Monoclinic Al2Se2ClBr from first principles

This crystal was modelled from Al2Te2ClBr (Cm) by replacing Te by Se.

How was it computed?
HSE06+D3: hybrid DFT (VASP), gave the structure
r2SCAN+D3(BJ): meta-GGA DFT (our DFT code), relaxed for itself
PET-OMAD-S+D3(BJ): machine-learned potential, relaxed for itself

Computing times, on virtual CPUs of a shared AMD EPYC server
Method | k-points | One run
HSE06+D3 (VASP) | 3×2×3 | not given
r2SCAN+D3(BJ) (our DFT code) | 6×4×6 | 63 s on 1 CPU
rSCAN (GPAW) | 6×4×6 | not given
TASK (GPAW) | 6×4×6 | not given
HISS+SOC (our DFT code) | 4×2×4 | 2.5 min on 2 CPUs
HSE06+BSE (VASP) | 6×4×6 | not given
PET-OMAD-S+D3(BJ) | n/a | under 1 s on 1 CPU
One run is the wall time to compute the 6-atom cell from scratch, at fixed geometry with those k-points, plus any analysis of its bands, orbitals and charges, which differs between methods. Semilocal runs correct the energies, forces and stresses of HSE06+D3 (VASP) for a coarse k-mesh, and a single run's time leaves them out. The time of a method with +BSE in its name includes its semilocal bands and screening, but not the run whose gap it borrows.

The formation energy's elemental references include the Br2 molecule. HSE06+D3 (VASP): In tests on layered crystals, this functional mostly had a layer's own lattice within 1%, but put the layers 2 to 3% too far apart. The HSE06+D3 k-mesh is coarse, which can put its gap about 0.1 eV off.

What does the calculation predict?
Property | Method and value
Band gap (eV) | HSE06+D3 gives 4.35, r2SCAN+D3(BJ) gives 3.71
Formation energy (eV/atom) | r2SCAN+D3(BJ) gives −1.282, PET-OMAD-S+D3(BJ) gives −1.065
Volume per atom (Å³) | HSE06+D3 gives 29.69, r2SCAN+D3(BJ) gives 28.27, PET-OMAD-S+D3(BJ) gives 24.25
Harmonic-mean electron mass (m_e) | r2SCAN+D3(BJ) gives 0.432

In HSE06+D3 the gap is indirect. Excitons were added by the Bethe-Salpeter equation (HSE06+BSE, in VASP), on r2SCAN bands moved rigidly to the gap of HSE06+D3. In tests, such excitons' binding energies lay 10 to 90% above those of published calculations. The ions are held still. In a polar crystal their screening weakens the real binding, at times severalfold if it is well under 1 eV. The equation's k-mesh and limited bands can put its refractive index 5% off, or 10% near the absorption edge. HSE06's gap is often 1 to 3 eV too narrow in a wide-gap crystal, and about 1 eV in a thin film, which puts the excitons too low by as much, and an index up to 15% too high. In HSE06+BSE, the lowest direct exciton's binding energy is 1.05 eV and the mean refractive index at 589 nm is 2.09. The binding energy counts from the smallest direct gap, and that exciton is dark or weak. The cohesive energies that follow leave out zero-point motion and spin-orbit coupling. Auxiliary-field quantum Monte Carlo (AFQMC, in our DFT code with VASP) gives a cohesive energy of 3.79 ± 0.05 eV/atom at the HSE06+D3 geometry, while PBEsol gives 3.86, r2SCAN gives 3.73, Hartree-Fock gives 2.56 and the RPA on Hartree-Fock's orbitals gives 3.53.

What is known of its stability?
At 0 K, HSE06+D3 finds no imaginary vibration at the zone centre, though PET-OMAD-S+D3(BJ) finds almost no stiffness against one strain.

Where are the atoms?
{"space_group": "Cm (No. 8)", "abc_angstrom": [14.712, 3.792, 6.413], "angles": [90, 95.21, 90], "sites": [["Al", "2a", 0.005, 0, 0.0229], ["Al", "2a", 0.3444, 0, 0.1117], ["Cl", "2a", 0.2502, 0, 0.3372], ["Br", "2a", 0.1067, 0, 0.7819], ["Se", "2a", 0.504, 0, 0.2582], ["Se", "2a", 0.8455, 0, 0.8767]]}